Relaxed structures: Sc3In3TiSe8

In Sc3In3TiSe8, one In atom in 6 was replaced by Zn or Cd. All runs used one cell of 30 atoms, in which the atoms and the lattice relaxed.

Sc3In3TiSe8 (R-3m), relaxed in CAM-B3LYP:
{"group": "R-3m", "cell": {"a": 7.77, "c": 23.671}, "sites": [["In", "9e", 0, 0.5, 0], ["Sc", "9d", 0, 0.5, 0.5], ["Se", "6c", 0, 0, 0.2303], ["Se", "18h", 0.0141, 0.5071, 0.2287], ["Ti", "3b", 0, 0, 0.5]]}

Sc3In3TiSe8 (R-3m), relaxed in HSE06:
{"group": "R-3m", "cell": {"a": 7.684, "c": 23.283}, "sites": [["In", "9e", 0, 0.5, 0], ["Sc", "9d", 0, 0.5, 0.5], ["Se", "6c", 0, 0, 0.2321], ["Se", "18h", 0.0143, 0.5071, 0.2306], ["Ti", "3b", 0, 0, 0.5]]}

Zn substituting for In in Sc3In3TiSe8 (R-3m), 1 in 6, relaxed in r2SCAN:
{"group": "C2/m", "cell": {"a": 13.29, "b": 7.687, "c": 15.407, "beta": 106.94}, "sites": [["In", "2b", 0, 0.5, 0], ["In", "4e", 0.25, 0.25, 0], ["In", "4f", 0.25, 0.25, 0.5], ["Sc", "4i", 0.2432, 0.5, 0.7387], ["Sc", "8j", 0.0042, 0.2491, 0.2547], ["Se", "4i", 0.1151, 0.5, 0.845], ["Se", "4i", 0.1187, 0, 0.3623], ["Se", "4i", 0.1193, 0, 0.8465], ["Se", "4i", 0.1277, 0.5, 0.3563], ["Se", "8j", 0.1259, 0.2321, 0.6359], ["Se", "8j", 0.1423, 0.2556, 0.1575], ["Ti", "4i", 0.2428, 0, 0.7418], ["Zn", "2c", 0, 0, 0.5]]}

Zn substituting for In in Sc3In3TiSe8 (R-3m), 1 in 6, relaxed in PBEsol:
{"group": "C2/m", "cell": {"a": 13.056, "b": 7.554, "c": 15.173, "beta": 106.81}, "sites": [["In", "2b", 0, 0.5, 0], ["In", "4e", 0.25, 0.25, 0], ["In", "4f", 0.25, 0.25, 0.5], ["Sc", "4i", 0.2434, 0.5, 0.7387], ["Sc", "8j", 0.0033, 0.2496, 0.2537], ["Se", "4i", 0.117, 0.5, 0.8485], ["Se", "4i", 0.1178, 0, 0.3639], ["Se", "4i", 0.1208, 0, 0.8498], ["Se", "4i", 0.1275, 0.5, 0.3577], ["Se", "8j", 0.1261, 0.2323, 0.635], ["Se", "8j", 0.141, 0.2559, 0.1541], ["Ti", "4i", 0.2441, 0, 0.7436], ["Zn", "2c", 0, 0, 0.5]]}

Cd substituting for In in Sc3In3TiSe8 (R-3m), 1 in 6, spin-polarized, relaxed in r2SCAN:
{"group": "C2/m", "cell": {"a": 13.352, "b": 7.703, "c": 15.482, "beta": 106.89}, "sites": [["Cd", "2c", 0, 0, 0.5], ["In", "2b", 0, 0.5, 0], ["In", "4e", 0.25, 0.25, 0], ["In", "4f", 0.25, 0.25, 0.5], ["Sc", "4i", 0.2438, 0.5, 0.7399], ["Sc", "8j", 0.0039, 0.2497, 0.2531], ["Se", "4i", 0.1157, 0.5, 0.8453], ["Se", "4i", 0.1185, 0, 0.3607], ["Se", "4i", 0.1195, 0, 0.8465], ["Se", "4i", 0.1264, 0.5, 0.3544], ["Se", "8j", 0.1265, 0.2349, 0.638], ["Se", "8j", 0.1418, 0.2544, 0.1568], ["Ti", "4i", 0.245, 0, 0.7432]]}

Cd substituting for In in Sc3In3TiSe8 (R-3m), 1 in 6, spin-polarized, relaxed in PBEsol (doubtful):
{"group": "C2/m", "cell": {"a": 13.095, "b": 7.556, "c": 15.316, "beta": 106.62}, "sites": [["Cd", "2c", 0, 0, 0.5], ["In", "2b", 0, 0.5, 0], ["In", "4e", 0.25, 0.25, 0], ["In", "4f", 0.25, 0.25, 0.5], ["Sc", "4i", 0.2453, 0.5, 0.7426], ["Sc", "8j", 0.0022, 0.2499, 0.2515], ["Se", "4i", 0.1176, 0, 0.3595], ["Se", "4i", 0.1177, 0.5, 0.8504], ["Se", "4i", 0.1218, 0, 0.851], ["Se", "4i", 0.1259, 0.5, 0.3546], ["Se", "8j", 0.1298, 0.235, 0.6406], ["Se", "8j", 0.1394, 0.2567, 0.1519], ["Ti", "4i", 0.2472, 0, 0.7469]]}

Cd substituting for In in Sc3In3TiSe8 (R-3m), 1 in 6, spin-polarized, relaxed in HSE06:
{"group": "C2/m", "cell": {"a": 13.38, "b": 7.728, "c": 15.511, "beta": 107.04}, "sites": [["Cd", "2c", 0, 0, 0.5], ["In", "2b", 0, 0.5, 0], ["In", "4e", 0.25, 0.25, 0], ["In", "4f", 0.25, 0.25, 0.5], ["Sc", "4i", 0.2433, 0.5, 0.7371], ["Sc", "8j", 0.0041, 0.2497, 0.2545], ["Se", "4i", 0.1156, 0.5, 0.8419], ["Se", "4i", 0.1174, 0, 0.8438], ["Se", "4i", 0.1176, 0, 0.3634], ["Se", "4i", 0.1261, 0.5, 0.3558], ["Se", "8j", 0.1253, 0.2349, 0.6361], ["Se", "8j", 0.1431, 0.2523, 0.1606], ["Ti", "4i", 0.2444, 0, 0.7409]]}
